Crystal record: Cs2Co4Zn2O7 (P42/mnm)

The starting structure is that of K2Zn6O7 (P42nm), with the Zn on one of its sites replaced by Co, and K replaced by Cs.

VASP relaxed the atoms and the lattice in PBE+U, with PBE PAW potentials (O, Co, Zn, Cs_sv), a 520 eV cutoff, Gaussian smearing of 0.05 eV, U = 3.32 eV on Co d and 2×2×7 k-points along the computed cell's own vectors. r2SCAN was run once at that geometry, with no U, from the same starting spins. The spins are collinear and spin–orbit coupling is left out, so no moment has an orbital part. An atom's moment is the part within a sphere round it, so the atoms' moments needn't add up to the cell's. In a test, such moments on V to Ni lay typically 0.2 to 0.4 μB from measured ordered moments. In a test, a search of spin orders like the one below ended with antiparallel spins for three in four known antiferromagnets, and with parallel ones for seven in eight ferromagnets.

Computing times, on virtual CPUs of a shared server
Method | k-points | Work | Runs | Total CPU time
PBE+U (VASP) | 2×2×7 | 1 cell of 30 atoms, relaxed | 6 | 9.7 h
r2SCAN (VASP) | 2×2×7 | 1 cell of 30 atoms, fixed geometry | 1 | 2.2 h
A total includes any relaxation, mostly from another method's geometry, and further runs for band edges, spin states, other properties or references, whose cells and meshes can differ.

A machine-learned potential finds that the relaxed structure, once disturbed, distorts and gains about 6 meV per atom or more. The PBE+U formation energy is against the pure elements, each relaxed by the same method but with no U on Co. It includes the fitted corrections of Wang et al. (2021) that the Materials Project uses: −0.687 eV for each O and −1.638 eV for each Co. In a test on known compounds, such values lay typically 0.05 eV per atom from measured enthalpies, and over 0.18 in one case of ten. It doesn't show whether the crystal is stable against other compounds.

Property | Method and value
Net spin moment of the 30-atom cell | PBE+U gives 0.00 μB, r2SCAN gives 0.00 μB
Formation energy | PBE+U gives −1.384 eV/atom
Volume | PBE+U gives 14.49 Å³ per atom

In PBE+U the state given has antiparallel spins that cancel, and a gap at the computed k-points. Its spins started with sizes of 4 μB on Co. The crystal was first relaxed from a start with parallel spins, and two other patterns of signs were then tried at that geometry. The lower lay 30 meV per atom of Co below the first state, so it was relaxed in its turn and is the one given. The first had parallel spins, with a net moment of 24.00 μB for this cell. An order that wasn't tried may lie lower. The relaxation kept the symmetry of the atoms and their starting spins. Any distortions of under 0.02 Å were then averaged out. The crystal started in the space group P42nm and ended in P42/mnm. That change may belong to this one state at 0 K, and need not be seen in a sample.

The crystal is tetragonal (P42/mnm). Its 30-atom cell in JSON:
{"lattice_angstrom": [[11.1131, 0.0, 0.0], [0.0, 11.1131, 0.0], [0.0, 0.0, 3.5205]], "species": ["O", "O", "O", "O", "O", "O", "O", "O", "O", "O", "O", "O", "O", "O", "Co", "Co", "Co", "Co", "Co", "Co", "Co", "Co", "Zn", "Zn", "Zn", "Zn", "Cs", "Cs", "Cs", "Cs"], "fractional": [[0.0063, 0.3252, 0.5009], [0.1748, 0.5063, 0.0009], [0.3252, 0.0063, 0.5009], [0.8252, 0.4937, 0.0009], [0.6848, 0.3152, 0.5009], [0.5, 0.5, 0.0009], [0.1848, 0.1848, 0.0009], [0.3152, 0.6848, 0.5009], [0.8152, 0.8152, 0.0009], [0.9937, 0.6748, 0.5009], [0.4937, 0.8252, 0.0009], [0.0, 0.0, 0.5009], [0.6748, 0.9937, 0.5009], [0.5063, 0.1748, 0.0009], [0.5878, 0.149, 0.5009], [0.0878, 0.351, 0.0009], [0.149, 0.5878, 0.5009], [0.9122, 0.649, 0.0009], [0.351, 0.0878, 0.0009], [0.4122, 0.851, 0.5009], [0.649, 0.9122, 0.0009], [0.851, 0.4122, 0.5009], [0.878, 0.878, 0.5009], [0.622, 0.378, 0.0009], [0.122, 0.122, 0.5009], [0.378, 0.622, 0.0009], [0.3533, 0.3533, 0.5009], [0.8533, 0.1467, 0.0009], [0.6467, 0.6467, 0.5009], [0.1467, 0.8533, 0.0009]]}

Spin moments in μB, in the same order of atoms:
PBE+U: 0.04 −0.04 −0.04 −0.04 0.00 0.00 0.00 0.00 0.00 0.04 0.04 0.00 −0.04 0.04 2.65 2.65 −2.65 2.65 −2.65 2.65 −2.65 −2.65 0.00 0.00 0.00 0.00 0.00 0.00 0.00 0.00
r2SCAN: 0.05 −0.05 −0.05 −0.05 0.00 0.00 0.00 0.00 0.00 0.05 0.05 0.00 −0.05 0.05 2.58 2.58 −2.58 2.58 −2.58 2.58 −2.58 −2.58 0.00 0.00 0.00 0.00 0.00 0.00 0.00 0.00